Relaxed structures: Sc2Pt2Ga3Al

Films of Sc2Pt2Ga3Al with (010) faces were cut to different thicknesses. Each has the bulk's composition, and bare surfaces. Indices refer to the conventional cell of the ordered crystal (Cm). The in-plane lattice was held at the bulk's, and all atoms relaxed.

The (010) surface of Sc2Pt2Ga3Al (Cm), 4.2 Å film, relaxed in r2SCAN:
16
Lattice="6.6044 0.0008 0 -0.0538 9.7592 0 0 0 15.0954" pbc="T T F"
Ga 5.345 2.12 6.176
Ga 4.481 9.251 6.263
Ga 1.929 9.176 6.439
Al 1.299 2.164 6.456
Pt 3.348 3.654 6.495
Pt 6.462 7.601 6.543
Sc 3.467 6.537 6.834
Sc 6.458 4.838 6.861
Sc 6.431 9.717 8.235
Sc 3.494 1.657 8.261
Pt 6.488 2.721 8.553
Al 1.272 7.043 8.64
Pt 3.321 8.534 8.601
Ga 1.956 4.296 8.657
Ga 4.508 4.372 8.833
Ga 5.318 6.999 8.919

The (010) surface of Sc2Pt2Ga3Al (Cm), 4.2 Å film, relaxed in PBEsol:
16
Lattice="6.5558 0 0 -0.0547 9.7149 0 0 0 15.0954" pbc="T T F"
Ga 5.301 2.106 6.161
Ga 4.447 9.223 6.247
Al 1.305 2.145 6.449
Ga 1.897 9.125 6.418
Pt 3.333 3.661 6.518
Pt 6.396 7.551 6.559
Sc 3.463 6.515 6.832
Sc 6.401 4.805 6.862
Sc 6.373 9.662 8.234
Sc 3.49 1.657 8.263
Pt 6.423 2.693 8.536
Al 1.277 7.002 8.646
Pt 3.306 8.519 8.577
Ga 1.924 4.268 8.677
Ga 4.474 4.366 8.848
Ga 5.274 6.963 8.934

The (010) surface of Sc2Pt2Ga3Al (Cm), 6.3 Å film, relaxed in r2SCAN:
24
Lattice="6.6044 0.0008 0 -0.0538 9.7592 0 0 0 17.1908" pbc="T T F"
Ga 4.555 9.266 6.304
Al 1.3 2.12 6.412
Ga 5.215 2.164 6.377
Sc 3.342 6.539 6.512
Ga 1.928 9.219 6.465
Pt 3.227 3.72 6.589
Sc 0.029 4.885 6.611
Pt 6.548 7.653 6.594
Sc 3.249 1.472 8.595
Pt 0.08 2.673 8.595
Ga 4.686 4.256 8.595
Ga 1.944 4.472 8.595
Ga 5.257 6.763 8.595
Al 1.308 7.048 8.595
Pt 3.379 8.457 8.595
Sc 6.362 9.744 8.595
Pt 3.227 3.72 10.601
Sc 0.029 4.885 10.58
Pt 6.548 7.653 10.597
Sc 3.342 6.539 10.679
Ga 1.928 9.219 10.726
Al 1.3 2.12 10.779
Ga 5.215 2.164 10.814
Ga 4.555 9.266 10.887

The (010) surface of Sc2Pt2Ga3Al (Cm), 6.3 Å film, relaxed in PBEsol:
24
Lattice="6.5558 0 0 -0.0547 9.7149 0 0 0 17.1908" pbc="T T F"
Ga 4.534 9.222 6.321
Al 1.29 2.096 6.42
Ga 5.172 2.14 6.379
Sc 3.314 6.486 6.54
Ga 1.911 9.176 6.474
Pt 3.203 3.702 6.587
Sc 0.021 4.859 6.61
Pt 6.499 7.601 6.593
Sc 3.242 1.51 8.595
Pt 0.061 2.672 8.595
Ga 4.642 4.27 8.595
Ga 1.92 4.46 8.595
Ga 5.207 6.752 8.595
Al 1.306 7.01 8.595
Pt 3.351 8.46 8.595
Sc 6.342 9.695 8.595
Pt 3.203 3.702 10.604
Sc 0.021 4.859 10.581
Pt 6.499 7.601 10.598
Sc 3.314 6.486 10.651
Ga 1.911 9.176 10.717
Al 1.29 2.096 10.771
Ga 5.172 2.14 10.812
Ga 4.534 9.222 10.87

The (010) surface of Sc2Pt2Ga3Al (Cm), 8.4 Å film, relaxed in r2SCAN:
32
Lattice="6.6044 0.0008 0 -0.0538 9.7592 0 0 0 19.2862" pbc="T T F"
Ga 5.252 2.175 6.338
Ga 4.555 9.187 6.39
Al 1.239 2.117 6.454
Pt 3.2 3.661 6.527
Pt -0.001 7.635 6.546
Ga 1.994 9.195 6.468
Sc 0.042 4.873 6.586
Sc 3.269 6.492 6.584
Sc 6.55 0.016 8.505
Sc 3.346 1.549 8.491
Ga 4.635 4.393 8.513
Ga 1.925 4.446 8.601
Ga 5.227 6.887 8.566
Al 1.294 7.026 8.596
Pt -0.014 2.755 8.668
Pt 3.304 8.513 8.721
Pt 3.33 3.633 10.565
Pt -0.041 7.635 10.618
Ga 5.254 2.007 10.72
Al 1.321 2.146 10.691
Ga 1.898 9.325 10.685
Sc 6.523 4.896 10.781
Sc 3.319 6.428 10.795
Ga 4.608 9.273 10.773
Sc 3.296 1.613 12.702
Pt 0.026 2.755 12.74
Sc 0.015 9.753 12.7
Ga 2.021 4.315 12.818
Al 1.212 6.997 12.833
Pt 3.173 8.541 12.759
Ga 4.582 4.307 12.896
Ga 5.225 7.055 12.949

The (010) surface of Sc2Pt2Ga3Al (Cm), 8.4 Å film, relaxed in PBEsol:
32
Lattice="6.5558 0 0 -0.0547 9.7149 0 0 0 19.2862" pbc="T T F"
Ga 5.2 2.158 6.346
Ga 4.529 9.156 6.398
Al 1.234 2.093 6.457
Pt 3.173 3.658 6.534
Ga 1.974 9.153 6.473
Sc 0.042 4.856 6.6
Sc 3.255 6.454 6.599
Pt -0.009 7.593 6.554
Sc 6.507 -0.001 8.517
Sc 3.32 1.56 8.503
Ga 4.604 4.378 8.522
Ga 1.906 4.428 8.612
Ga 5.183 6.853 8.579
Al 1.289 6.981 8.603
Pt 6.54 2.733 8.657
Pt 3.279 8.492 8.709
Pt 3.307 3.634 10.577
Pt 6.512 7.59 10.629
Ga 5.211 1.995 10.707
Al 1.317 2.123 10.683
Ga 1.878 9.286 10.675
Sc 6.48 4.857 10.769
Sc 3.292 6.418 10.783
Ga 4.577 9.236 10.765
Sc 3.282 1.596 12.687
Pt 0.019 2.736 12.732
Sc 0.015 9.713 12.686
Ga 2.001 4.296 12.813
Al 1.207 6.95 12.83
Pt 3.146 8.516 12.752
Ga 4.557 4.299 12.888
Ga 5.173 7.016 12.94

The (010) surface of Sc2Pt2Ga3Al (Cm), 10.5 Å film, relaxed in r2SCAN:
40
Lattice="6.6044 0.0008 0 -0.0538 9.7592 0 0 0 21.3815" pbc="T T F"
Ga 5.239 2.189 6.348
Al 1.251 2.132 6.443
Ga 2.003 9.199 6.419
Ga 4.59 9.157 6.397
Pt 3.203 3.675 6.542
Pt 0.043 7.622 6.545
Sc 0.031 4.883 6.62
Sc 3.213 6.473 6.596
Sc 6.59 0.02 8.52
Sc 3.339 1.549 8.526
Ga 5.226 6.903 8.547
Pt 0.001 2.757 8.638
Ga 1.947 4.431 8.637
Ga 4.617 4.377 8.563
Al 1.262 7.027 8.642
Pt 3.272 8.512 8.667
Ga 5.249 2.006 10.691
Al 1.328 2.111 10.691
Pt 3.322 3.645 10.691
Sc 6.542 4.864 10.691
Sc 3.339 6.46 10.691
Pt 6.516 7.637 10.691
Ga 1.875 9.317 10.691
Ga 4.596 9.326 10.691
Pt 0.001 2.757 12.743
Ga 1.947 4.431 12.745
Al 1.262 7.027 12.739
Pt 3.272 8.512 12.714
Ga 4.617 4.377 12.818
Ga 5.226 6.903 12.835
Sc 6.59 0.02 12.861
Sc 3.339 1.549 12.856
Pt 3.203 3.675 14.839
Sc 0.031 4.883 14.762
Sc 3.213 6.473 14.786
Pt 0.043 7.622 14.837
Al 1.251 2.132 14.938
Ga 5.239 2.189 15.033
Ga 2.003 9.199 14.962
Ga 4.59 9.157 14.984

The (010) surface of Sc2Pt2Ga3Al (Cm), 10.5 Å film, relaxed in PBEsol:
40
Lattice="6.5558 0 0 -0.0547 9.7149 0 0 0 21.3815" pbc="T T F"
Ga 5.189 2.163 6.363
Ga 4.563 9.131 6.412
Ga 1.981 9.157 6.431
Al 1.247 2.106 6.454
Pt 3.178 3.669 6.552
Sc 0.03 4.86 6.635
Sc 3.2 6.438 6.613
Pt 0.034 7.58 6.553
Sc 6.544 0.004 8.535
Sc 3.316 1.561 8.539
Pt -0.004 2.737 8.636
Ga 1.926 4.417 8.646
Ga 4.586 4.365 8.572
Ga 5.183 6.87 8.558
Al 1.259 6.982 8.648
Pt 3.248 8.492 8.665
Ga 5.209 1.998 10.691
Al 1.32 2.09 10.691
Pt 3.296 3.639 10.691
Sc 6.493 4.835 10.691
Sc 3.316 6.44 10.691
Pt 6.466 7.598 10.691
Ga 1.859 9.275 10.691
Ga 4.563 9.289 10.691
Pt -0.004 2.737 12.745
Ga 1.926 4.417 12.736
Al 1.259 6.982 12.734
Pt 3.248 8.492 12.716
Sc 6.544 0.004 12.846
Sc 3.316 1.561 12.842
Ga 4.586 4.365 12.81
Ga 5.183 6.87 12.823
Sc 0.03 4.86 14.746
Pt 3.178 3.669 14.829
Sc 3.2 6.438 14.769
Pt 0.034 7.58 14.829
Al 1.247 2.106 14.928
Ga 5.189 2.163 15.018
Ga 4.563 9.131 14.969
Ga 1.981 9.157 14.951
